Relaxed structures: Sc8C4N

The amount of Si in Sc8C4N was varied, by putting it in place of one C atom (site 2 of 2) in cells of 52 and 13 atoms. In each cell the atoms and the lattice relaxed.

Sc8C4N (R-3m), relaxed in r2SCAN+rVV10:
{"group": "R-3m", "cell": {"a": 6.615, "c": 16.176}, "sites": [["C", "3a", 0, 0, 0], ["C", "9e", 0, 0.5, 0], ["N", "3b", 0, 0, 0.5], ["Sc", "6c", 0, 0, 0.2598], ["Sc", "18h", 0.0118, 0.5059, 0.2553]]}

Sc8C4N (R-3m), relaxed in HSE06:
{"group": "R-3m", "cell": {"a": 6.618, "c": 16.22}, "sites": [["C", "3a", 0, 0, 0], ["C", "9e", 0, 0.5, 0], ["N", "3b", 0, 0, 0.5], ["Sc", "6c", 0, 0, 0.2605], ["Sc", "18h", 0.0116, 0.5058, 0.2558]]}

Si substituting for C (site 2 of 2) in Sc8C4N (R-3m), 6.25% Si, relaxed in r2SCAN:
{"group": "C2/m", "cell": {"a": 13.357, "b": 13.331, "c": 9.399, "beta": 90.92}, "sites": [["C", "2c", 0, 0, 0.5], ["C", "4e", 0.25, 0.25, 0], ["C", "4h", 0, 0.2463, 0.5], ["C", "4i", 0.2467, 0.5, 0.9961], ["C", "8j", 0.1262, 0.1248, 0.2505], ["C", "8j", 0.1285, 0.3733, 0.2466], ["N", "4g", 0, 0.2495, 0], ["N", "4i", 0.2445, 0, 0.5054], ["Sc", "4i", 0.0113, 0, 0.2596], ["Sc", "4i", 0.0168, 0.5, 0.2296], ["Sc", "4i", 0.2422, 0, 0.2561], ["Sc", "4i", 0.2428, 0.5, 0.2499], ["Sc", "8j", 0.0101, 0.2504, 0.2506], ["Sc", "8j", 0.1194, 0.1196, 0.4931], ["Sc", "8j", 0.1289, 0.1292, 0.0095], ["Sc", "8j", 0.1301, 0.3679, 0.0065], ["Sc", "8j", 0.1343, 0.3683, 0.4863], ["Sc", "8j", 0.2412, 0.2494, 0.2385], ["Si", "2d", 0, 0.5, 0.5]]}

Si substituting for C (site 2 of 2) in Sc8C4N (R-3m), 6.25% Si, relaxed in PBEsol:
{"group": "C2/m", "cell": {"a": 13.229, "b": 13.182, "c": 9.315, "beta": 90.88}, "sites": [["C", "2c", 0, 0, 0.5], ["C", "4e", 0.25, 0.25, 0], ["C", "4h", 0, 0.2477, 0.5], ["C", "4i", 0.2469, 0.5, 0.9963], ["C", "8j", 0.1262, 0.1249, 0.2508], ["C", "8j", 0.1284, 0.3736, 0.2468], ["N", "4g", 0, 0.2495, 0], ["N", "4i", 0.2448, 0, 0.5052], ["Sc", "4i", 0.0108, 0, 0.2595], ["Sc", "4i", 0.0164, 0.5, 0.2282], ["Sc", "4i", 0.2425, 0, 0.2564], ["Sc", "4i", 0.2433, 0.5, 0.2493], ["Sc", "8j", 0.0099, 0.2508, 0.2502], ["Sc", "8j", 0.1198, 0.1197, 0.4932], ["Sc", "8j", 0.1287, 0.1293, 0.0095], ["Sc", "8j", 0.1297, 0.368, 0.0062], ["Sc", "8j", 0.1357, 0.3685, 0.4865], ["Sc", "8j", 0.2418, 0.2494, 0.239], ["Si", "2d", 0, 0.5, 0.5]]}

Si substituting for C (site 2 of 2) in Sc8C4N (R-3m), 6.25% Si, relaxed in r2SCAN+rVV10:
{"group": "C2/m", "cell": {"a": 13.317, "b": 13.301, "c": 9.377, "beta": 91.0}, "sites": [["C", "2c", 0, 0, 0.5], ["C", "4e", 0.25, 0.25, 0], ["C", "4h", 0, 0.2464, 0.5], ["C", "4i", 0.2466, 0.5, 0.9958], ["C", "8j", 0.1263, 0.1248, 0.2507], ["C", "8j", 0.1284, 0.3734, 0.2467], ["N", "4g", 0, 0.2495, 0], ["N", "4i", 0.2446, 0, 0.5054], ["Sc", "4i", 0.011, 0, 0.2594], ["Sc", "4i", 0.0164, 0.5, 0.2289], ["Sc", "4i", 0.2426, 0, 0.2563], ["Sc", "4i", 0.243, 0.5, 0.2499], ["Sc", "8j", 0.0098, 0.2505, 0.2507], ["Sc", "8j", 0.1195, 0.1197, 0.4934], ["Sc", "8j", 0.1288, 0.1292, 0.0093], ["Sc", "8j", 0.1298, 0.3679, 0.0063], ["Sc", "8j", 0.1347, 0.3682, 0.4865], ["Sc", "8j", 0.2416, 0.2495, 0.2388], ["Si", "2d", 0, 0.5, 0.5]]}

Si substituting for C (site 2 of 2) in Sc8C4N (R-3m), 6.25% Si, relaxed in HSE06:
{"group": "C2/m", "cell": {"a": 13.35, "b": 13.314, "c": 9.376, "beta": 91.02}, "sites": [["C", "2c", 0, 0, 0.5], ["C", "4e", 0.25, 0.25, 0], ["C", "4h", 0, 0.2461, 0.5], ["C", "4i", 0.2464, 0.5, 0.9951], ["C", "8j", 0.1264, 0.1248, 0.2506], ["C", "8j", 0.1285, 0.3734, 0.2464], ["N", "4g", 0, 0.2499, 0], ["N", "4i", 0.2444, 0, 0.5058], ["Sc", "4i", 0.0115, 0, 0.2594], ["Sc", "4i", 0.0176, 0.5, 0.2294], ["Sc", "4i", 0.2414, 0, 0.2563], ["Sc", "4i", 0.2428, 0.5, 0.2498], ["Sc", "8j", 0.0104, 0.2499, 0.2509], ["Sc", "8j", 0.119, 0.1199, 0.4934], ["Sc", "8j", 0.1294, 0.1292, 0.0095], ["Sc", "8j", 0.1303, 0.3679, 0.0067], ["Sc", "8j", 0.1339, 0.3677, 0.4856], ["Sc", "8j", 0.2409, 0.2497, 0.2386], ["Si", "2d", 0, 0.5, 0.5]]}

Si substituting for C (site 2 of 2) in Sc8C4N (R-3m), 25% Si, relaxed in r2SCAN:
{"group": "C2/m", "cell": {"a": 11.58, "b": 6.682, "c": 6.903, "beta": 123.66}, "sites": [["C", "2a", 0, 0, 0], ["C", "4f", 0.25, 0.25, 0.5], ["N", "2d", 0, 0.5, 0.5], ["Sc", "4i", 0.2394, 0, 0.7074], ["Sc", "4i", 0.2464, 0, 0.2639], ["Sc", "8j", 0.0138, 0.2492, 0.2807], ["Si", "2b", 0, 0.5, 0]]}

Si substituting for C (site 2 of 2) in Sc8C4N (R-3m), 25% Si, relaxed in PBEsol:
{"group": "C2/m", "cell": {"a": 11.455, "b": 6.575, "c": 6.858, "beta": 123.52}, "sites": [["C", "2a", 0, 0, 0], ["C", "4f", 0.25, 0.25, 0.5], ["N", "2d", 0, 0.5, 0.5], ["Sc", "4i", 0.2381, 0, 0.7072], ["Sc", "4i", 0.2484, 0, 0.2666], ["Sc", "8j", 0.0139, 0.2478, 0.2825], ["Si", "2b", 0, 0.5, 0]]}

Si substituting for C (site 2 of 2) in Sc8C4N (R-3m), 25% Si, relaxed in r2SCAN+rVV10:
{"group": "C2/m", "cell": {"a": 11.536, "b": 6.668, "c": 6.879, "beta": 123.56}, "sites": [["C", "2a", 0, 0, 0], ["C", "4f", 0.25, 0.25, 0.5], ["N", "2d", 0, 0.5, 0.5], ["Sc", "4i", 0.239, 0, 0.7081], ["Sc", "4i", 0.2473, 0, 0.2639], ["Sc", "8j", 0.0136, 0.2486, 0.2805], ["Si", "2b", 0, 0.5, 0]]}

Si substituting for C (site 2 of 2) in Sc8C4N (R-3m), 25% Si, relaxed in HSE06:
{"group": "C2/m", "cell": {"a": 11.6, "b": 6.665, "c": 6.889, "beta": 123.72}, "sites": [["C", "2a", 0, 0, 0], ["C", "4f", 0.25, 0.25, 0.5], ["N", "2d", 0, 0.5, 0.5], ["Sc", "4i", 0.2403, 0, 0.7082], ["Sc", "4i", 0.2436, 0, 0.2599], ["Sc", "8j", 0.0141, 0.2498, 0.2814], ["Si", "2b", 0, 0.5, 0]]}
